Relaxed structures: Ca4Al6O13

The amount of As in Ca4Al6O13 was varied, by putting it in place of one Al atom in cells of 46 and 23 atoms. In each cell the atoms and the lattice relaxed.

Ca4Al6O13 (I-43m), relaxed in r2SCAN+D3(BJ)-ATM+SOC:
{"group": "I-43m", "cell": {"a": 8.774}, "sites": [["Al", "12d", 0, 0.25, 0.5], ["Ca", "8c", 0.1535, 0.1535, 0.1535], ["O", "2a", 0, 0, 0], ["O", "24g", 0.0904, 0.3604, 0.6396]]}

Ca4Al6O13 (I-43m), relaxed in r2SCAN0:
{"group": "I-43m", "cell": {"a": 8.758}, "sites": [["Al", "12d", 0, 0.25, 0.5], ["Ca", "8c", 0.1541, 0.1541, 0.1541], ["O", "2a", 0, 0, 0], ["O", "24g", 0.0891, 0.3601, 0.6399]]}

As substituting for Al in Ca4Al6O13 (I-43m), 8.33% As, relaxed in HSE06:
46
Lattice="-0.1696 -8.7836 0.1356 -8.6311 -0.1692 0.1748 0.174 0.1346 -8.832" pbc="T T T"
Al -2.08 -4.455 -8.664
Al -4.323 -6.582 -8.546
O -3.109 -3.294 -7.89
O -5.512 -5.568 -7.815
O -5.029 -1.296 -7.571
Ca -1.393 -7.322 -7.505
O -1.008 -5.091 -7.443
O -7.413 -3.479 -7.44
O -3.67 -7.509 -7.236
Ca -7.21 -1.226 -7.047
Al -4.252 -0.088 -6.576
Al -8.446 -4.375 -6.312
Ca -2.967 -3.029 -5.656
O -2.952 -0.811 -5.687
O -5.852 -8.295 -5.595
Ca -5.237 -6.018 -5.455
O -0.696 -3.02 -5.502
O -0.879 -7.636 -5.353
O -7.588 -5.536 -5.295
O -7.173 -1.545 -4.657
Al -2.252 -8.443 -4.519
Al -8.49 -6.668 -4.282
O -4.336 -4.223 -4.233
Al -0.079 -1.986 -4.238
Al -6.286 -0.099 -4.214
O -3.45 -7.227 -4.125
O -1.234 -0.829 -3.56
O -7.347 -7.615 -3.316
O -0.797 -5.599 -3.272
Ca -5.853 -3.06 -3.046
O -5.193 -0.811 -2.994
Ca -3.03 -5.511 -2.86
O -8.196 -3.068 -2.632
Al -0.173 -4.416 -2.159
As -4.115 -8.784 -1.904
Ca -1.144 -1.55 -1.368
O -1.569 -3.845 -1.259
Ca -7.53 -7.6 -1.072
O -7.618 -5.35 -0.972
O -3.502 -1.398 -1.024
O -5.251 -7.844 -0.879
O -5.603 -3.396 -0.773
O -3.112 -5.991 -0.493
O -0.012 -0.043 -0.04
Al -4.429 -2.435 0.088
Al -6.628 -4.477 0.191

As substituting for Al in Ca4Al6O13 (I-43m), 8.33% As, relaxed in PBEsol:
46
Lattice="-0.1731 -8.7645 0.1429 -8.5958 -0.1731 0.1754 0.1745 0.1422 -8.7977" pbc="T T T"
Al -2.063 -4.444 -8.62
Al -4.307 -6.557 -8.503
O -5.496 -5.54 -7.758
O -3.108 -3.297 -7.83
O -5.037 -1.279 -7.572
Ca -1.393 -7.304 -7.488
O -0.984 -5.096 -7.404
O -7.39 -3.432 -7.422
O -3.649 -7.47 -7.172
Ca -7.192 -1.196 -7.009
Al -4.247 -0.087 -6.558
Al -8.397 -4.354 -6.278
O -2.957 -0.829 -5.653
O -5.865 -8.258 -5.587
Ca -2.962 -3.034 -5.617
O -0.711 -3.004 -5.474
Ca -5.213 -6.003 -5.433
O -0.887 -7.625 -5.344
O -7.527 -5.509 -5.252
O -7.13 -1.555 -4.644
Al -2.261 -8.422 -4.487
Al -8.459 -6.655 -4.265
O -4.322 -4.228 -4.218
Al -0.082 -1.968 -4.212
Al -6.248 -0.096 -4.192
O -3.486 -7.222 -4.067
O -1.233 -0.807 -3.512
O -7.331 -7.604 -3.271
O -0.838 -5.576 -3.282
Ca -5.829 -3.056 -3.058
O -5.139 -0.835 -2.995
Ca -3.044 -5.486 -2.831
O -8.148 -3.055 -2.605
Al -0.183 -4.408 -2.158
As -4.058 -8.746 -1.907
O -1.581 -3.821 -1.258
Ca -1.117 -1.548 -1.34
Ca -7.498 -7.597 -1.042
O -7.6 -5.365 -0.965
O -3.431 -1.391 -1.004
O -5.24 -7.818 -0.879
O -5.56 -3.411 -0.811
O -3.077 -6.004 -0.494
O -0.006 -0.041 -0.03
Al -4.4 -2.433 0.072
Al -6.603 -4.462 0.181

As substituting for Al in Ca4Al6O13 (I-43m), 8.33% As, relaxed in r2SCAN:
46
Lattice="-0.1698 -8.7728 0.1405 -8.6094 -0.1696 0.1804 0.1793 0.1393 -8.8274" pbc="T T T"
Al -2.068 -4.447 -8.652
Al -4.316 -6.567 -8.529
O -3.1 -3.288 -7.88
O -5.502 -5.549 -7.799
O -5.027 -1.289 -7.577
Ca -1.397 -7.309 -7.508
O -0.995 -5.081 -7.429
O -7.395 -3.454 -7.439
O -3.669 -7.488 -7.211
Ca -7.205 -1.202 -7.019
Al -4.244 -0.091 -6.575
Al -8.411 -4.357 -6.3
O -2.939 -0.813 -5.689
O -5.846 -8.285 -5.59
Ca -2.953 -3.032 -5.646
O -0.685 -3.002 -5.499
O -0.862 -7.634 -5.357
Ca -5.21 -6.014 -5.45
O -7.551 -5.515 -5.279
O -7.142 -1.544 -4.633
Al -2.24 -8.431 -4.517
Al -8.458 -6.657 -4.278
O -4.32 -4.222 -4.226
Al -0.074 -1.976 -4.227
Al -6.252 -0.094 -4.201
O -3.445 -7.218 -4.122
O -1.227 -0.815 -3.549
O -7.316 -7.597 -3.302
O -0.805 -5.593 -3.283
Ca -5.837 -3.057 -3.05
O -5.149 -0.812 -2.994
Ca -3.034 -5.506 -2.838
O -8.176 -3.066 -2.619
Al -0.18 -4.415 -2.164
As -4.081 -8.761 -1.888
Ca -1.137 -1.554 -1.355
O -1.579 -3.849 -1.263
Ca -7.518 -7.595 -1.059
O -7.61 -5.349 -0.963
O -3.477 -1.396 -1.012
O -5.244 -7.833 -0.868
O -5.583 -3.402 -0.784
O -3.098 -5.998 -0.475
O -0.017 -0.043 -0.037
Al -4.42 -2.433 0.085
Al -6.618 -4.466 0.191

As substituting for Al in Ca4Al6O13 (I-43m), 8.33% As, relaxed in r2SCAN0:
46
Lattice="-0.1687 -8.7326 0.1372 -8.5724 -0.1684 0.1821 0.181 0.1358 -8.7945" pbc="T T T"
Al -2.059 -4.43 -8.624
Al -4.297 -6.542 -8.498
O -3.081 -3.273 -7.861
O -5.478 -5.529 -7.779
Ca -1.389 -7.277 -7.478
O -4.995 -1.29 -7.538
O -0.993 -5.053 -7.402
O -7.362 -3.445 -7.409
O -3.656 -7.459 -7.191
Ca -7.17 -1.198 -6.985
Al -4.221 -0.093 -6.547
Al -8.374 -4.339 -6.276
O -2.918 -0.807 -5.672
O -5.818 -8.26 -5.569
Ca -2.938 -3.02 -5.63
O -0.674 -2.988 -5.479
Ca -5.177 -5.994 -5.426
O -0.847 -7.604 -5.334
O -7.522 -5.492 -5.261
O -7.107 -1.54 -4.602
Al -2.228 -8.39 -4.507
Al -8.415 -6.629 -4.261
O -4.298 -4.199 -4.208
Al -0.075 -1.967 -4.211
Al -6.222 -0.096 -4.183
O -3.426 -7.177 -4.139
O -1.222 -0.812 -3.542
O -7.273 -7.56 -3.295
O -0.79 -5.577 -3.267
Ca -5.817 -3.042 -3.037
O -5.125 -0.798 -2.976
Ca -3.015 -5.487 -2.832
O -8.151 -3.052 -2.608
Al -0.18 -4.397 -2.157
As -4.073 -8.727 -1.874
Ca -1.135 -1.55 -1.353
O -1.576 -3.841 -1.264
Ca -7.486 -7.558 -1.057
O -7.577 -5.317 -0.959
O -3.477 -1.38 -1.005
O -5.213 -7.807 -0.863
O -5.564 -3.38 -0.772
O -3.09 -5.969 -0.47
O -0.018 -0.042 -0.037
Al -4.404 -2.42 0.089
Al -6.591 -4.444 0.192

As substituting for Al in Ca4Al6O13 (I-43m), 16.7% As, relaxed in HSE06:
23
Lattice="3.9595 -4.3683 -4.4571 -4.2377 4.1394 -4.5036 4.5249 4.6538 4.7347" pbc="T T T"
O 0.702 3.172 -5.395
O -1.47 1.414 -4.855
Al 2.044 -0.307 -4.648
O 3.212 -1.536 -4.208
Al 0.063 1.991 -4.203
O 4.264 4.287 -4.2
O 1.206 0.847 -3.55
Ca -2.777 2.829 -3.256
O 5.011 0.864 -2.881
O -0.437 2.957 -2.827
Ca 3.081 5.54 -2.66
Al 0.199 4.459 -2.169
As 3.784 -0.01 -1.913
O -1.081 5.192 -1.267
O 1.616 3.995 -1.234
Ca 0.836 1.705 -1.102
O 3.296 1.33 -0.855
O 5.238 3.541 -0.819
Al 4.244 2.466 0.139
Al 2.155 4.603 0.305
O 3.101 3.393 1.083
O 5.14 1.516 1.284
Ca 3.261 3.273 3.326

As substituting for Al in Ca4Al6O13 (I-43m), 16.7% As, relaxed in PBEsol:
23
Lattice="3.9399 -4.3652 -4.4411 -4.204 4.1284 -4.4686 4.492 4.6532 4.7058" pbc="T T T"
O 0.708 3.145 -5.38
O -1.478 1.414 -4.846
Al 2.055 -0.306 -4.617
Al 0.065 1.971 -4.18
O 4.243 4.294 -4.175
O 3.243 -1.522 -4.148
O 1.215 0.837 -3.498
Ca -2.76 2.817 -3.248
O 4.947 0.887 -2.888
O -0.452 2.937 -2.798
Ca 3.096 5.518 -2.623
Al 0.213 4.449 -2.172
As 3.713 -0.022 -1.923
O 1.637 3.954 -1.249
O -1.052 5.204 -1.249
Ca 0.834 1.697 -1.098
Ca -0.972 7.412 -1.14
O 3.226 1.333 -0.835
O 5.212 3.555 -0.837
Al 4.215 2.47 0.126
Al 2.122 4.591 0.305
O 3.098 3.407 1.107
O 5.149 1.503 1.237

As substituting for Al in Ca4Al6O13 (I-43m), 16.7% As, relaxed in r2SCAN:
23
Lattice="3.942 -4.3689 -4.4567 -4.2226 4.1363 -4.503 4.5033 4.6491 4.7381" pbc="T T T"
O 0.697 3.158 -5.397
O -1.473 1.408 -4.849
Al 2.038 -0.307 -4.648
O 3.213 -1.53 -4.205
Al 0.062 1.982 -4.198
O 4.243 4.286 -4.192
O 1.203 0.839 -3.537
Ca -2.768 2.824 -3.258
O 4.958 0.859 -2.887
O -0.439 2.954 -2.826
Ca 3.087 5.538 -2.634
Al 0.202 4.457 -2.178
As 3.739 -0.026 -1.906
O -1.076 5.193 -1.27
O 1.617 3.985 -1.243
Ca 0.839 1.703 -1.107
O 3.263 1.324 -0.842
O 5.206 3.545 -0.818
Al 4.219 2.463 0.14
Al 2.126 4.592 0.308
O 3.075 3.384 1.089
O 5.133 1.517 1.275
Ca 3.253 3.277 3.33

As substituting for Al in Ca4Al6O13 (I-43m), 16.7% As, relaxed in r2SCAN+D3(BJ)-ATM+SOC:
23
Lattice="3.9238 -4.3595 -4.446 -4.2044 4.1248 -4.4907 4.4795 4.6349 4.7281" pbc="T T T"
O 0.693 3.143 -5.384
O -1.474 1.404 -4.837
Al 2.031 -0.308 -4.634
O 3.211 -1.523 -4.189
Al 0.06 1.971 -4.186
O 4.221 4.273 -4.178
O 1.199 0.831 -3.518
Ca -2.758 2.815 -3.251
O 4.914 0.854 -2.884
O -0.442 2.942 -2.816
Ca 3.083 5.52 -2.614
Al 0.203 4.445 -2.176
As 3.707 -0.037 -1.899
O -1.069 5.183 -1.266
O 1.618 3.967 -1.249
Ca 0.837 1.695 -1.107
O 3.238 1.312 -0.832
O 5.174 3.541 -0.818
Al 4.193 2.455 0.139
Al 2.102 4.574 0.308
O 3.052 3.372 1.092
O 5.118 1.514 1.267
Ca 3.242 3.273 3.325

As substituting for Al in Ca4Al6O13 (I-43m), 16.7% As, relaxed in r2SCAN0:
23
Lattice="3.9211 -4.3468 -4.4378 -4.2135 4.1179 -4.4981 4.487 4.6193 4.7308" pbc="T T T"
O 0.681 3.15 -5.376
O -1.47 1.402 -4.827
Al 2.019 -0.308 -4.633
O 3.19 -1.523 -4.207
Al 0.057 1.974 -4.184
O 4.217 4.257 -4.175
O 1.188 0.833 -3.531
Ca -2.762 2.811 -3.248
O 4.933 0.837 -2.866
O -0.437 2.941 -2.82
Ca 3.06 5.514 -2.626
Al 0.192 4.435 -2.167
As 3.735 -0.033 -1.886
O -1.082 5.164 -1.269
O 1.604 3.976 -1.241
Ca 0.838 1.695 -1.106
O 3.265 1.303 -0.84
O 5.176 3.521 -0.803
Al 4.196 2.443 0.146
Al 2.112 4.564 0.307
O 3.044 3.352 1.077
O 5.099 1.516 1.289
Ca 3.248 3.26 3.315
